MnFeCo2Pt4 (Pmm2)

MnFeCo2Pt4 was derived from MnFeCo2Ni4 (Pmm2; itself made from Ni3Fe by substitution) by replacing Ni by Pt.

PBE: plane-wave DFT (our DFT code), gave the structure
PET-OMat-S: machine-learned potential, relaxed for itself
r2SCAN: meta-GGA DFT (our DFT code), relaxed for itself
LDA: all-electron DFT (FLEUR), at the PBE geometry

Computing times, on virtual CPUs of a shared Intel Xeon (Granite Rapids) server
Method | k-points | One run
PBE (our DFT code) | 10×7×7 | 2.1 min on 16 CPUs
LDA (FLEUR) | 10×7×7 | not given
r2SCAN (our DFT code) | 10×7×7 | 2.8 min on 16 CPUs
PET-OMat-S | n/a | under 1 s on 1 CPU
One run is the wall time to compute the 8-atom cell from scratch, at fixed geometry with those k-points, plus any analysis of its bands, orbitals and charges, which differs between methods.

The density of states is a broadened average over interpolated bands, and can be 20% or more from the value at the Fermi level itself. The formation energy's elemental references include antiferromagnetic fcc Mn. Bulk MnFeCo2Pt4 was computed with parallel spins. At its relaxed geometry under PBE, the lower of two antiparallel starts ends within 15 meV per magnetic atom, so the true order is left open.

{"space_group": "Pmm2 (No. 25)", "abc_angstrom": [3.809, 5.398, 5.415], "angles": [90, 90, 90], "sites": [["Mn", "1b", 0, 0.5, 0.4971], ["Fe", "1a", 0, 0, 0.0119], ["Co", "2h", 0.5, 0.2404, 0.2427], ["Pt", "2h", 0.5, 0.2493, 0.7507], ["Pt", "1a", 0, 0, 0.4817], ["Pt", "1b", 0, 0.5, 0.0225]]}

Property | PBE | PET-OMat-S | r2SCAN | LDA
Formation energy (eV/atom) | −0.190 | −0.205 | −0.313 | n/a
Spin moment per atom (μB) | 1.40 | n/a | 1.54 | 1.32
Volume per atom (Å³) | 13.92 | 13.78 | 13.86 | n/a
Bulk modulus (GPa) | n/a | 81 | n/a | n/a
Density of states at E_F (states/eV per atom) | 0.91 | n/a | 0.69 | 1.01

It has no band gap in PBE, and the states at the Fermi level are mainly Co d and Pt d.

At 0 K, PET-OMat-S finds no imaginary vibration in a supercell of 64 atoms.